Crystal record: SrPtPb6 (P4/mmm)

SrPtPb6 was built from SrPtIn6 (P4/mmm) by replacing In by Pb.

How was it computed?
VASP relaxed the cell in r2SCAN, with PBE PAW potentials (Sr_sv, Pt, Pb_d), a 450 eV cutoff, Gaussian smearing of 0.1 eV. A copy was also relaxed with PBEsol (VASP) and the machine-learned potential MACE-MPA-0.

Computing times, on virtual CPUs of a shared Intel Xeon server
Method | k-points | One run
r2SCAN (VASP) | 8×8×4 | not given
r2SCAN (GPAW) | 8×8×4 | 5.7 min on 8 CPUs
PBEsol (VASP) | 8×8×4 | not given
OFR2 (VASP) | 8×8×4 | not given
MACE-MPA-0 | n/a | under 1 s on 1 CPU
One run is the wall time to compute the 8-atom cell from scratch, at fixed geometry with those k-points, plus any analysis of its bands, orbitals and charges, which differs between methods.

A machine-learned potential finds that this structure, once disturbed, distorts and gains at least 22 meV per atom. The density of states is a broadened average over interpolated bands, and can be 20% or more from the value at the Fermi level itself.

Where are the atoms?
The crystal is tetragonal (P4/mmm). Its primitive cell in POSCAR format:
SrPtPb6
1.0
4.8581 0 0
0 4.8581 0
0 0 10.7892
Sr Pb Pt
1 6 1
Direct
0 0 0
0.5 0.5 0.1469
0.5 0.5 0.8531
0 0.5 0.3444
0 0.5 0.6556
0.5 0 0.3444
0.5 0 0.6556
0 0 0.5

What does the calculation predict?
Formation energy (eV/atom): r2SCAN gives −0.248, PBEsol gives −0.171, MACE-MPA-0 gives −0.176
Volume per atom (Å³): r2SCAN gives 31.83, PBEsol gives 30.94, MACE-MPA-0 gives 32.46
Bulk modulus (GPa): MACE-MPA-0 gives 38
Density of states at E_F (states/eV per atom): r2SCAN gives 0.46, PBEsol gives 0.51

It has no band gap in r2SCAN.

What is known of its stability?
At 0 K, MACE-MPA-0 finds a vibration that is very soft or unstable.